ZrTaNi2Si4 (P4mm)

ZrTaNi2Si4 was built from TiNbNi2Si4 (P4mm) by replacing Ti by Zr, then replacing Nb by Ta.

How was it computed?
Structure relaxed by r2SCAN in the program VASP. Also run on that structure: PBEsol+SOC (VASP). Relaxed separately: PBEsol (Quantum ESPRESSO) and the machine-learned potential PET-OMat-S.

Computing times, on virtual CPUs of a shared Intel Xeon server
Method | k-points | One run
r2SCAN (VASP) | 10×10×4 | not given
r2SCAN (GPAW) | 10×10×4 | 6.3 min on 8 CPUs
PBEsol (Quantum ESPRESSO) | 10×10×4 | not given
PBEsol+SOC (VASP) | 10×10×4 | not given
revTPSS (VASP) | 10×10×4 | not given
PET-OMat-S | n/a | under 1 s on 1 CPU
PBEsol+DMFT (w2dynamics) | 10×10×4 | not given
One run is the wall time to compute the 8-atom cell from scratch, at fixed geometry with those k-points, plus any analysis of its bands, orbitals and charges, which differs between methods. DMFT's k-points and times are for primitive cells, which can have fewer atoms, and one run covers its bands and all the iterations of its loop.

r2SCAN tends to overstate a metal's moments. The density of states is a broadened average over interpolated bands, and can be 20% or more from the value at the Fermi level itself. The spins were started parallel, and another order may lie lower.

Where are the atoms?
{"space_group": "P4mm (No. 99)", "abc_angstrom": [3.6, 3.6, 8.887], "angles": [90, 90, 90], "sites": [["Si", "1a", 0, 0, 0.5669], ["Si", "1b", 0.5, 0.5, 0.8858], ["Si", "2c", 0, 0.5, 0.2492], ["Zr", "1a", 0, 0, 0.0076], ["Ni", "2c", 0, 0.5, 0.7292], ["Ta", "1b", 0.5, 0.5, 0.4727]]}

What does the calculation predict?
Property | r2SCAN | PBEsol | PBEsol+SOC | PET-OMat-S
Formation energy (eV/atom) | −0.594 | −0.662 | n/a | −0.588
Spin moment per atom (μB) | 0.16 | 0.02 | 0.05 | n/a
Volume per atom (Å³) | 14.40 | 14.13 | n/a | 14.49
Bulk modulus (GPa) | n/a | n/a | n/a | 153
Density of states at E_F (states/eV per atom) | 0.37 | 0.70 | 0.67 | n/a

It has no band gap in r2SCAN. The hybrid HSE06 in the program VASP has no result, as it failed a test of convergence. The hybrid HSE12 in the program VASP has no result, as it failed a test of convergence. Dynamical mean-field theory (PBEsol+DMFT in w2dynamics; U = 8.5 eV and J = 0.93 eV on Ni d) describes the paramagnet at 600 K. Such results depend on U and J. The paramagnet is a Fermi liquid. It has a mass enhancement of 1.2 and no large unscreened d moment.

What is known of its stability?
At 0 K, PET-OMat-S finds no imaginary vibration in a supercell of 32 atoms.